Computed properties of Cu2ScAlSe4 (I-42m)

Cu2ScAlSe4 was modelled from Cu2InAlSe4 (I-42m) by replacing In by Sc.

Method
The geometry is from r2SCAN (our DFT code, 500 eV cutoff) under symmetry constraints. Single-point runs followed with G0W0@HSE06 (VASP). Values from PBEsol (our DFT code) follow a separate relaxation.

Computing times, on virtual CPUs of a shared AMD EPYC server
Method | k-points | One run
r2SCAN (our DFT code) | 6×6×6 | 72 s on 1 CPU
r2SCAN (GPAW) | 6×6×6 | not given
PBEsol (our DFT code) | 6×6×6 | 51 s on 1 CPU
TASK (GPAW) | 6×6×6 | not given
HSE06 (our DFT code) | 3×3×3 | 64 s on 1 CPU
G0W0@HSE06 (VASP) | 3×3×3 | not given
evGW@r2SCAN (VASP) | 3×3×3 | not given
One run is the wall time to compute the 8-atom cell from scratch, at fixed geometry with those k-points, plus any analysis of its bands, orbitals and charges, which differs between methods. Semilocal runs correct the energies, forces and stresses of HSE06 (our DFT code) for a coarse k-mesh, and a single run's time leaves them out.

The G0W0@HSE06 gap is rough, as its basis and k-mesh aren't fully converged.

Structure
The crystal is tetragonal (I-42m). Its primitive cell in POSCAR format:
Cu2ScAlSe4
1.0
-2.8803 2.8803 5.5074
2.8803 -2.8803 5.5074
2.8803 2.8803 -5.5074
Al Cu Se Sc
1 2 4 1
Direct
0.5 0.5 0
0.25 0.75 0.5
0.75 0.25 0.5
0.1337 0.6054 0
0.3946 0.3946 0.5283
0.6054 0.1337 0
0.8663 0.8663 0.4717
0 0 0

Properties
Band gap (eV): r2SCAN gives 1.38, G0W0@HSE06 gives 2.43, PBEsol gives 1.16
Formation energy (eV/atom): r2SCAN gives −0.946, PBEsol gives −0.765
Volume per atom (Å³): r2SCAN gives 22.84, PBEsol gives 22.35
Bulk modulus (GPa): PBEsol gives 70
Harmonic-mean electron mass (m_e): r2SCAN gives 0.994, PBEsol gives 0.927
Harmonic-mean hole mass (m_e): r2SCAN gives 1.03, PBEsol gives 0.84

In r2SCAN the gap is indirect; the valence edge is mainly Cu d and Se p; the conduction edge is mainly Sc d. evGW@r2SCAN tends to overestimate gaps. The self-consistent evGW@r2SCAN in the program VASP gives a band gap of 2.66 eV. TASK in the program GPAW disagrees on the harmonic-mean hole mass, giving 1.30 m_e.

Stability
At 0 K, r2SCAN finds no imaginary vibration at the zone centre.